SrReTeO6 (P312)

This crystal was built from SrMnTeO6 (P312) by replacing Mn by Re.

How was it computed?
The geometry is from PBEsol (our DFT code, 420 eV cutoff) under symmetry constraints. Values from the hybrid HSE06 (our DFT code) follow a separate relaxation.

Computing times, on virtual CPUs of a shared AMD EPYC server
Method | k-points | One run
PBEsol (our DFT code) | 7×7×6 | 1.7 min on 1 CPU
r2SCAN (our DFT code) | 7×7×6 | 69 s on 1 CPU
MS-PBEl (VASP) | 7×7×6 | not given
HSE06 (our DFT code) | 7×7×6 | 1.7 min on 8 CPUs
One run is the wall time to compute the 9-atom cell from scratch, at fixed geometry with those k-points, plus any analysis of its bands, orbitals and charges, which differs between methods.

A machine-learned potential finds that this structure, once disturbed, distorts and gains at least 27 meV per atom. PBEsol: This metal's shear constants change too much with the k-mesh or smearing to give. HSE06 tends to make a metal's bands too wide and its moments too large, so a GGA is often nearer to measurement. Bulk SrReTeO6 was computed with parallel spins. At its relaxed geometry under PBEsol, the lower of two antiparallel starts ends within 15 meV per magnetic atom, so the true order is left open. A review of the runs doubts the band gap from HSE06 (our DFT code), as the run may have ended in a false, metastable or unconverged electronic or spin state.

Where are the atoms?
The crystal is trigonal (P312). Its primitive cell in JSON:
{"lattice_angstrom": [[5.4221, 0.0, 0.0], [-2.711, 4.6957, 0.0], [0.0, 0.0, 5.1917]], "species": ["O", "O", "O", "O", "O", "O", "Re", "Sr", "Te"], "fractional": [[0.0246, 0.3819, 0.7057], [0.6181, 0.6427, 0.7057], [0.3573, 0.9754, 0.7057], [0.6181, 0.9754, 0.2943], [0.3573, 0.3819, 0.2943], [0.0246, 0.6427, 0.2943], [0.3333, 0.6667, 0.5], [0.0, 0.0, 0.0], [0.6667, 0.3333, 0.5]]}

What does the calculation predict?
Method | Formation energy (eV/atom) | Spin moment per atom (μB) | Volume per atom (Å³) | Bulk modulus (GPa)
PBEsol | −1.773 | 0.11 | 14.69 | 89
HSE06 | −1.633 | 0.11 | 14.74 | n/a

It has no band gap in PBEsol, and the states at the Fermi level are mainly Re d and O p. It has none in HSE06 either.

What is known of its stability?
At 0 K, PBEsol finds it unstable, with imaginary vibration at the zone centre (down to 119i cm⁻¹).